Relaxed structures: FeIr4Al3

One point defect at a time was put into FeIr4Al3: Al vacancy (site 3 of 3); Fe-on-Al antisite (site 3 of 3); Fe vacancy. The perfect cell has 32 atoms. Its lattice was held, and the atoms relaxed.

A neutral Al vacancy (site 3 of 3) in FeIr4Al3 (P4/mmm), 32-atom cell, spin-polarized, relaxed in r2SCAN (our DFT code):
{"group": "I4/mmm", "cell": {"a": 8.491, "c": 11.956}, "sites": [["Al", "2a", 0, 0, 0], ["Al", "4c", 0, 0.5, 0], ["Al", "4d", 0, 0.5, 0.25], ["Al", "4e", 0, 0, 0.2554], ["Al", "8h", 0.2452, 0.2452, 0.5], ["Fe", "8f", 0.25, 0.25, 0.25], ["Ir", "16n", 0, 0.2482, 0.1241], ["Ir", "16n", 0, 0.2517, 0.3747]]}

A neutral Al vacancy (site 3 of 3) in FeIr4Al3 (P4/mmm), 32-atom cell, spin-polarized, relaxed in PBEsol (VASP):
{"group": "I4/mmm", "cell": {"a": 8.451, "c": 11.947}, "sites": [["Al", "2a", 0, 0, 0], ["Al", "4c", 0, 0.5, 0], ["Al", "4d", 0, 0.5, 0.25], ["Al", "4e", 0, 0, 0.2552], ["Al", "8h", 0.2451, 0.2451, 0.5], ["Fe", "8f", 0.25, 0.25, 0.25], ["Ir", "16n", 0, 0.2482, 0.1244], ["Ir", "16n", 0, 0.2513, 0.3745]]}

A neutral Fe-on-Al antisite (site 3 of 3) in FeIr4Al3 (P4/mmm), 32-atom cell, spin-polarized, relaxed in r2SCAN (our DFT code):
{"group": "I4/mmm", "cell": {"a": 8.491, "c": 11.956}, "sites": [["Al", "2a", 0, 0, 0], ["Al", "4c", 0, 0.5, 0], ["Al", "4d", 0, 0.5, 0.25], ["Al", "4e", 0, 0, 0.2506], ["Al", "8h", 0.2496, 0.2496, 0.5], ["Fe", "2b", 0, 0, 0.5], ["Fe", "8f", 0.25, 0.25, 0.25], ["Ir", "16n", 0, 0.2498, 0.1243], ["Ir", "16n", 0, 0.2508, 0.3753]]}

A neutral Fe-on-Al antisite (site 3 of 3) in FeIr4Al3 (P4/mmm), 32-atom cell, spin-polarized, relaxed in PBEsol (VASP):
{"group": "I4/mmm", "cell": {"a": 8.451, "c": 11.947}, "sites": [["Al", "2a", 0, 0, 0], ["Al", "4c", 0, 0.5, 0], ["Al", "4d", 0, 0.5, 0.25], ["Al", "4e", 0, 0, 0.251], ["Al", "8h", 0.2487, 0.2487, 0.5], ["Fe", "2b", 0, 0, 0.5], ["Fe", "8f", 0.25, 0.25, 0.25], ["Ir", "16n", 0, 0.2494, 0.1244], ["Ir", "16n", 0, 0.2507, 0.3748]]}

A neutral Fe vacancy in FeIr4Al3 (P4/mmm), 32-atom cell, spin-polarized, relaxed in r2SCAN (our DFT code):
{"group": "I4/mmm", "cell": {"a": 8.491, "c": 11.956}, "sites": [["Al", "4d", 0, 0.5, 0.25], ["Al", "4e", 0, 0, 0.2455], ["Al", "8f", 0.25, 0.25, 0.25], ["Al", "8h", 0.2451, 0.2451, 0], ["Fe", "2b", 0, 0, 0.5], ["Fe", "4c", 0, 0.5, 0], ["Ir", "16n", 0, 0.2485, 0.3757], ["Ir", "16n", 0, 0.2509, 0.1259]]}

A neutral Fe vacancy in FeIr4Al3 (P4/mmm), 32-atom cell, spin-polarized, relaxed in PBEsol (VASP):
{"group": "I4/mmm", "cell": {"a": 8.451, "c": 11.947}, "sites": [["Al", "4d", 0, 0.5, 0.25], ["Al", "4e", 0, 0, 0.2458], ["Al", "8f", 0.25, 0.25, 0.25], ["Al", "8h", 0.2453, 0.2453, 0], ["Fe", "2b", 0, 0, 0.5], ["Fe", "4c", 0, 0.5, 0], ["Ir", "16n", 0, 0.2485, 0.3762], ["Ir", "16n", 0, 0.2509, 0.1256]]}
